Computed properties of Li5NI2 (Immm)

This crystal was modelled from Li5NBr2 (Immm) by replacing Br by I.

PBEsol: plane-wave DFT (Quantum ESPRESSO), gave the structure
HSE06: hybrid DFT (VASP), at the PBEsol geometry
PET-OMAD-S: machine-learned potential, relaxed for itself

Computing times, on virtual CPUs of a shared Intel Xeon server
Method | k-points | One run
PBEsol (Quantum ESPRESSO) | 7×7×7 | 2.3 min on 2 CPUs
r2SCAN (VASP) | 7×7×7 | not given
HSE06 (VASP) | 4×4×4 | not given
PET-OMAD-S | n/a | under 1 s on 1 CPU
One run is the wall time to compute the 8-atom cell from scratch, at fixed geometry with those k-points, plus any analysis of its bands, orbitals and charges, which differs between methods. Semilocal runs correct the energies, forces and stresses of HSE06 (VASP) for a coarse k-mesh, and a single run's time leaves them out.

Spin-orbit coupling is left out of the properties listed below, though the crystal holds I. The formation energy's elemental references include the I2 molecule. For the thermal conductivity, force constants were fitted to randomly displaced supercells, with k-meshes of their own, for the phonons' Boltzmann equation with three-phonon, four-phonon and isotope scattering. The crystal is perfect, ordered and at its 0 K volume, and conduction and scattering by electrons are left out. With r2SCAN or PBEsol, half of about 90 measured crystals came within a fifth and nine in ten within a factor of 2, not counting the softest and most anharmonic, for which no value is given. Heat that tunnels between modes is added, by Wigner's formula. Where no program gave Born charges under r2SCAN, PBEsol's were used, which in eleven tests changed a value by up to 4%. The HSE06 k-mesh is coarse, which can put its gap about 0.05 eV off.

data_Li5NI2
_symmetry_space_group_name_H-M 'Immm'
_symmetry_Int_Tables_number 71
_cell_length_a 4.035
_cell_length_b 6.393
_cell_length_c 12.229
_cell_angle_alpha 90
_cell_angle_beta 90
_cell_angle_gamma 90
loop_
_atom_site_label
_atom_site_fract_x
_atom_site_fract_y
_atom_site_fract_z
Li1 0 0 0
Li2 0 0.295 0.3869
N1 0.5 0 0
I1 0 0.5 0.1706

At 0 K, PBEsol finds no imaginary vibration at the zone centre.

Method | Band gap (eV) | Formation energy (eV/atom) | Volume per atom (Å³) | Mean lattice thermal conductivity at 300 K (W/(m K))
PBEsol | 2.38 | −0.929 | 19.71 | 2.41
HSE06 | 3.49 | n/a | n/a | n/a
PET-OMAD-S | n/a | −0.911 | 19.71 | n/a

In PBEsol the gap is indirect; the valence edge is mainly N p.